Relaxed structures: WO2Cl2

In WO2Cl2, a fraction x of the W atoms was replaced by Mo. Every composition used one cell of 10 atoms with 2 of these sites, and the atoms and the lattice relaxed.

MoO2Cl2 (Pmc21), relaxed in rev-vdW-DF2 (VASP):
{"group": "Pmc2_1", "cell": {"a": 7.902, "b": 3.922, "c": 7.72}, "sites": [["Cl", "4c", 0.2847, 0.4746, 0.5515], ["Mo", "2a", 0, 0.4368, 0.0078], ["O", "2a", 0, 0.0037, 0.5282], ["O", "2a", 0, 0.4908, 0.7831]]}
